Computed properties of LiKMoSe4 (I-4)

LiKMoSe4 was derived from LiAgMoO4 (I-4) by replacing Ag by Na, then replacing O by Se, then replacing Na by K.

Method
r2SCAN: meta-GGA DFT (our DFT code), gave the structure
HSE06: hybrid DFT (our DFT code), at the r2SCAN geometry
PBEsol: plane-wave DFT (VASP), relaxed for itself

Computing times, on virtual CPUs of a shared AMD EPYC server
Method | k-points | One run
r2SCAN (our DFT code) | 5×5×5 | 66 s on 1 CPU
PBEsol (VASP) | 5×5×5 | not given
r2SCAN+rVV10 (VASP) | 5×5×5 | not given
HSE06 (our DFT code) | 3×3×3 | 55 s on 1 CPU
One run is the wall time to compute the 7-atom cell from scratch, at fixed geometry with those k-points, plus any analysis of its bands, orbitals and charges, which differs between methods.

The cell's proportions changed by 25% as it relaxed. A machine-learned potential finds that this structure, once disturbed, distorts and gains at least 26 meV per atom.

Structure
The crystal is tetragonal, I-4 (No. 82), with a = 7.151 Å, c = 10.312 Å. Its sites are Li 2a (0, 0, 0); Se 8g (0.354, 0.228, 0.3735); Mo 2d (1/2, 0, 1/4); K 2b (0, 0, 1/2). K has 4 Se at 3.28 Å; Li has 4 Se at 2.56 Å; Mo has 4 Se at 2.32 Å.

Properties
Property | r2SCAN | HSE06 | PBEsol
Band gap (eV) | 1.56 | 2.04 | 1.33
Formation energy (eV/atom) | −0.803 | n/a | −0.593
Volume per atom (Å³) | 37.67 | n/a | 36.88
Harmonic-mean electron mass (m_e) | 1.849 | n/a | 1.821
Mean electronic permittivity | 3.82 | n/a | 4.22
Highest TO phonon at Γ (cm⁻¹) | 350 | n/a | 348

In r2SCAN the gap is indirect; the valence edge is mainly Se p; the conduction edge is mainly Mo d and Se p. LDA in our DFT code has no result, as it relaxes the crystal to another structure. OFR2 in the program VASP has no result, as it failed a test of convergence.

Stability
At 0 K, r2SCAN finds a vibration that is very soft or unstable.